Relaxed structures: Pb4Sn3Se2Te5

Biaxial strain was applied to Pb4Sn3Se2Te5 in the (0001) plane. Positive strain is tensile. The atoms and the rest of the lattice relaxed, so that the only stress is the imposed one.

Pb4Sn3Se2Te5 (R3m), -0.75% biaxial strain in the (0001) plane, relaxed in r2SCAN (VASP):
{"group": "R3m", "cell": {"a": 4.463, "c": 78.186}, "sites": [["Pb", "3a", 0, 0, 0.0733], ["Pb", "3a", 0, 0, 0.3562], ["Pb", "3a", 0, 0, 0.5016], ["Pb", "3a", 0, 0, 0.7845], ["Se", "3a", 0, 0, 0.4308], ["Se", "3a", 0, 0, 0.8594], ["Sn", "3a", 0, 0, 0.2116], ["Sn", "3a", 0, 0, 0.6406], ["Sn", "3a", 0, 0, 0.9262], ["Te", "3a", 0, 0, 0.1448], ["Te", "3a", 0, 0, 0.285], ["Te", "3a", 0, 0, 0.5706], ["Te", "3a", 0, 0, 0.7164], ["Te", "3a", 0, 0, 0.9991]]}

Pb4Sn3Se2Te5 (R3m), -0.75% biaxial strain in the (0001) plane, relaxed in PBEsol (VASP):
{"group": "R3m", "cell": {"a": 4.406, "c": 76.737}, "sites": [["Pb", "3a", 0, 0, 0.0743], ["Pb", "3a", 0, 0, 0.3571], ["Pb", "3a", 0, 0, 0.5024], ["Pb", "3a", 0, 0, 0.7852], ["Se", "3a", 0, 0, 0.43], ["Se", "3a", 0, 0, 0.8584], ["Sn", "3a", 0, 0, 0.2121], ["Sn", "3a", 0, 0, 0.6413], ["Sn", "3a", 0, 0, 0.9267], ["Te", "3a", 0, 0, 0.1441], ["Te", "3a", 0, 0, 0.2843], ["Te", "3a", 0, 0, 0.5698], ["Te", "3a", 0, 0, 0.7158], ["Te", "3a", 0, 0, 0.9985]]}

Pb4Sn3Se2Te5 (R3m), -1.5% biaxial strain in the (0001) plane, relaxed in r2SCAN (VASP):
{"group": "R3m", "cell": {"a": 4.429, "c": 78.944}, "sites": [["Pb", "3a", 0, 0, 0.2157], ["Pb", "3a", 0, 0, 0.4985], ["Pb", "3a", 0, 0, 0.644], ["Pb", "3a", 0, 0, 0.9269], ["Se", "3a", 0, 0, 0.1404], ["Se", "3a", 0, 0, 0.5691], ["Sn", "3a", 0, 0, 0.0739], ["Sn", "3a", 0, 0, 0.3595], ["Sn", "3a", 0, 0, 0.7884], ["Te", "3a", 0, 0, 0.0008], ["Te", "3a", 0, 0, 0.2836], ["Te", "3a", 0, 0, 0.4292], ["Te", "3a", 0, 0, 0.7149], ["Te", "3a", 0, 0, 0.855]]}

Pb4Sn3Se2Te5 (R3m), -1.5% biaxial strain in the (0001) plane, relaxed in PBEsol (VASP):
{"group": "R3m", "cell": {"a": 4.373, "c": 77.345}, "sites": [["Pb", "3a", 0, 0, 0.2148], ["Pb", "3a", 0, 0, 0.4976], ["Pb", "3a", 0, 0, 0.6429], ["Pb", "3a", 0, 0, 0.9257], ["Se", "3a", 0, 0, 0.1415], ["Se", "3a", 0, 0, 0.57], ["Sn", "3a", 0, 0, 0.0733], ["Sn", "3a", 0, 0, 0.3587], ["Sn", "3a", 0, 0, 0.7879], ["Te", "3a", 0, 0, 0.0015], ["Te", "3a", 0, 0, 0.2842], ["Te", "3a", 0, 0, 0.4302], ["Te", "3a", 0, 0, 0.7157], ["Te", "3a", 0, 0, 0.8559]]}

Pb4Sn3Se2Te5 (R3m), -2.25% biaxial strain in the (0001) plane, relaxed in r2SCAN (VASP):
{"group": "R3m", "cell": {"a": 4.396, "c": 79.474}, "sites": [["Pb", "3a", 0, 0, 0.2156], ["Pb", "3a", 0, 0, 0.4985], ["Pb", "3a", 0, 0, 0.644], ["Pb", "3a", 0, 0, 0.9269], ["Se", "3a", 0, 0, 0.1404], ["Se", "3a", 0, 0, 0.5691], ["Sn", "3a", 0, 0, 0.0739], ["Sn", "3a", 0, 0, 0.3595], ["Sn", "3a", 0, 0, 0.7883], ["Te", "3a", 0, 0, 0.0009], ["Te", "3a", 0, 0, 0.2837], ["Te", "3a", 0, 0, 0.4293], ["Te", "3a", 0, 0, 0.715], ["Te", "3a", 0, 0, 0.8551]]}

Pb4Sn3Se2Te5 (R3m), -2.25% biaxial strain in the (0001) plane, relaxed in PBEsol (VASP):
{"group": "R3m", "cell": {"a": 4.34, "c": 77.959}, "sites": [["Pb", "3a", 0, 0, 0.2148], ["Pb", "3a", 0, 0, 0.4976], ["Pb", "3a", 0, 0, 0.6429], ["Pb", "3a", 0, 0, 0.9258], ["Se", "3a", 0, 0, 0.1415], ["Se", "3a", 0, 0, 0.57], ["Sn", "3a", 0, 0, 0.0733], ["Sn", "3a", 0, 0, 0.3588], ["Sn", "3a", 0, 0, 0.7879], ["Te", "3a", 0, 0, 0.0015], ["Te", "3a", 0, 0, 0.2843], ["Te", "3a", 0, 0, 0.4302], ["Te", "3a", 0, 0, 0.7157], ["Te", "3a", 0, 0, 0.8558]]}

Pb4Sn3Se2Te5 (R3m), -2.25% biaxial strain in the (0001) plane, other dimensions held, relaxed in r2SCAN (VASP):
{"group": "R3m", "cell": {"a": 4.396, "c": 77.12}, "sites": [["Pb", "3a", 0, 0, 0.2147], ["Pb", "3a", 0, 0, 0.4975], ["Pb", "3a", 0, 0, 0.6429], ["Pb", "3a", 0, 0, 0.9258], ["Se", "3a", 0, 0, 0.1415], ["Se", "3a", 0, 0, 0.57], ["Sn", "3a", 0, 0, 0.0733], ["Sn", "3a", 0, 0, 0.3588], ["Sn", "3a", 0, 0, 0.7878], ["Te", "3a", 0, 0, 0.0016], ["Te", "3a", 0, 0, 0.2843], ["Te", "3a", 0, 0, 0.4302], ["Te", "3a", 0, 0, 0.7158], ["Te", "3a", 0, 0, 0.8558]]}

Pb4Sn3Se2Te5 (R3m), -2.25% biaxial strain in the (0001) plane, other dimensions held, relaxed in PBEsol (VASP):
{"group": "R3m", "cell": {"a": 4.34, "c": 76.128}, "sites": [["Pb", "3a", 0, 0, 0.2147], ["Pb", "3a", 0, 0, 0.4975], ["Pb", "3a", 0, 0, 0.6428], ["Pb", "3a", 0, 0, 0.9256], ["Se", "3a", 0, 0, 0.1415], ["Se", "3a", 0, 0, 0.57], ["Sn", "3a", 0, 0, 0.0733], ["Sn", "3a", 0, 0, 0.3587], ["Sn", "3a", 0, 0, 0.7879], ["Te", "3a", 0, 0, 0.0016], ["Te", "3a", 0, 0, 0.2842], ["Te", "3a", 0, 0, 0.4303], ["Te", "3a", 0, 0, 0.7158], ["Te", "3a", 0, 0, 0.8558]]}
